Relaxed structures: Mn6Ga5Al

Films of Mn6Ga5Al with (010) faces were cut to different thicknesses. Each has the bulk's composition, and bare surfaces. Indices refer to the conventional cell of the ordered crystal (Cmmm). On the tetragonal axes of the simpler crystal in which Al and Ga aren't told apart, (010) is of the type {110}. The in-plane lattice was held at the bulk's, and all atoms relaxed.

Mn6Ga5Al (Cmmm), spin-polarized, relaxed in PBEsol:
{"group": "Cmmm", "cell": {"a": 3.785, "b": 11.367, "c": 7.11}, "sites": [["Al", "2c", 0, 0.5, 0.5], ["Ga", "2b", 0, 0.5, 0], ["Ga", "4i", 0, 0.1668, 0], ["Ga", "4j", 0, 0.165, 0.5], ["Mn", "4k", 0, 0, 0.249], ["Mn", "8n", 0, 0.333, 0.2502]]}

The (010) surface of Mn6Ga5Al (Cmmm), 5.7 Å film, spin-polarized, relaxed in r2SCAN:
12
Lattice="7.4862 0 0 0 3.7969 0 0 0 16.7967" pbc="T T F"
Mn 1.875 0 6.338
Mn 5.612 0 6.338
Ga 0 1.898 6.36
Ga 3.743 1.898 6.424
Ga 0 0 8.398
Al 3.743 0 8.398
Mn 1.852 1.898 8.398
Mn 5.634 1.898 8.398
Ga 0 1.898 10.436
Ga 3.743 1.898 10.373
Mn 1.875 0 10.459
Mn 5.612 0 10.459

The (010) surface of Mn6Ga5Al (Cmmm), 5.7 Å film, spin-polarized, relaxed in PBEsol:
12
Lattice="7.1102 0 0 0 3.785 0 0 0 16.7967" pbc="T T F"
Ga 0 1.892 6.34
Ga 3.555 1.892 6.423
Mn 1.769 0 6.498
Mn 5.342 0 6.498
Ga 0 0 8.398
Al 3.555 0 8.398
Mn 1.746 1.892 8.398
Mn 5.364 1.892 8.398
Mn 1.769 0 10.299
Mn 5.342 0 10.299
Ga 3.555 1.892 10.374
Ga 0 1.892 10.457

The (010) surface of Mn6Ga5Al (Cmmm), 11.4 Å film, spin-polarized, relaxed in r2SCAN:
24
Lattice="7.4862 0 0 0 3.7969 0 0 0 22.4801" pbc="T T F"
Mn 1.87 0 6.364
Mn 5.617 0 6.364
Ga 0 1.898 6.363
Ga 3.743 1.898 6.418
Ga 0 0 8.32
Al 3.743 0 8.324
Mn 1.862 1.898 8.413
Mn 5.624 1.898 8.413
Mn 1.877 0 10.295
Mn 5.61 0 10.295
Ga 0 1.898 10.278
Ga 3.743 1.898 10.258
Ga 0 0 12.202
Ga 3.743 0 12.223
Mn 1.877 1.898 12.185
Mn 5.61 1.898 12.185
Mn 1.862 0 14.067
Mn 5.624 0 14.067
Ga 0 1.898 14.16
Al 3.743 1.898 14.156
Ga 0 0 16.117
Ga 3.743 0 16.062
Mn 1.87 1.898 16.116
Mn 5.617 1.898 16.116

The (010) surface of Mn6Ga5Al (Cmmm), 11.4 Å film, spin-polarized, relaxed in PBEsol:
24
Lattice="7.1102 0 0 0 3.785 0 0 0 22.4801" pbc="T T F"
Ga 0 1.892 6.357
Ga 3.555 1.892 6.432
Mn 1.76 0 6.55
Mn 5.351 0 6.55
Ga 0 0 8.38
Al 3.555 0 8.363
Mn 1.764 1.892 8.417
Mn 5.347 1.892 8.417
Mn 1.784 0 10.304
Mn 5.326 0 10.304
Ga 0 1.892 10.291
Ga 3.555 1.892 10.264
Ga 0 0 12.189
Ga 3.555 0 12.216
Mn 1.784 1.892 12.176
Mn 5.326 1.892 12.176
Mn 1.764 0 14.063
Mn 5.347 0 14.063
Ga 0 1.892 14.1
Al 3.555 1.892 14.117
Mn 1.76 1.892 15.931
Mn 5.351 1.892 15.931
Ga 3.555 0 16.048
Ga 0 0 16.123

The (010) surface of Mn6Ga5Al (Cmmm), 17.1 Å film, spin-polarized, relaxed in r2SCAN:
36
Lattice="7.4862 0 0 0 3.7969 0 0 0 28.1635" pbc="T T F"
Mn 1.868 0 6.33
Mn 5.618 0 6.33
Ga 0 1.898 6.334
Ga 3.743 1.898 6.393
Ga 0 0 8.303
Al 3.743 0 8.307
Mn 1.862 1.898 8.383
Mn 5.624 1.898 8.383
Ga 3.743 1.898 10.241
Mn 1.877 0 10.281
Mn 5.609 0 10.281
Ga 0 1.898 10.258
Ga 0 0 12.175
Ga 3.743 0 12.19
Mn 1.87 1.898 12.186
Mn 5.617 1.898 12.186
Mn 1.874 0 14.082
Mn 5.612 0 14.082
Ga 0 1.898 14.082
Al 3.743 1.898 14.082
Ga 0 0 15.988
Ga 3.743 0 15.974
Mn 1.87 1.898 15.977
Mn 5.617 1.898 15.977
Mn 1.877 0 17.882
Mn 5.609 0 17.882
Ga 0 1.898 17.906
Ga 3.743 1.898 17.922
Mn 1.862 1.898 19.78
Mn 5.624 1.898 19.78
Ga 0 0 19.861
Al 3.743 0 19.856
Mn 1.868 0 21.833
Mn 5.618 0 21.833
Ga 0 1.898 21.829
Ga 3.743 1.898 21.77

The (010) surface of Mn6Ga5Al (Cmmm), 17.1 Å film, spin-polarized, relaxed in PBEsol:
36
Lattice="7.1102 0 0 0 3.785 0 0 0 28.1635" pbc="T T F"
Ga 0 1.892 6.354
Ga 3.555 1.892 6.428
Mn 1.761 0 6.543
Mn 5.349 0 6.543
Ga 0 0 8.375
Al 3.555 0 8.362
Mn 1.764 1.892 8.42
Mn 5.347 1.892 8.42
Mn 1.781 0 10.302
Mn 5.33 0 10.302
Ga 0 1.892 10.292
Ga 3.555 1.892 10.266
Ga 0 0 12.187
Ga 3.555 0 12.207
Mn 1.782 1.892 12.182
Mn 5.329 1.892 12.182
Mn 1.771 0 14.082
Mn 5.339 0 14.082
Ga 0 1.892 14.082
Al 3.555 1.892 14.082
Ga 0 0 15.976
Ga 3.555 0 15.956
Mn 1.782 1.892 15.982
Mn 5.329 1.892 15.982
Mn 1.781 0 17.862
Mn 5.33 0 17.862
Ga 0 1.892 17.871
Ga 3.555 1.892 17.898
Mn 1.764 1.892 19.743
Mn 5.347 1.892 19.743
Ga 0 0 19.788
Al 3.555 0 19.801
Mn 1.761 0 21.621
Mn 5.349 0 21.621
Ga 3.555 1.892 21.736
Ga 0 1.892 21.809
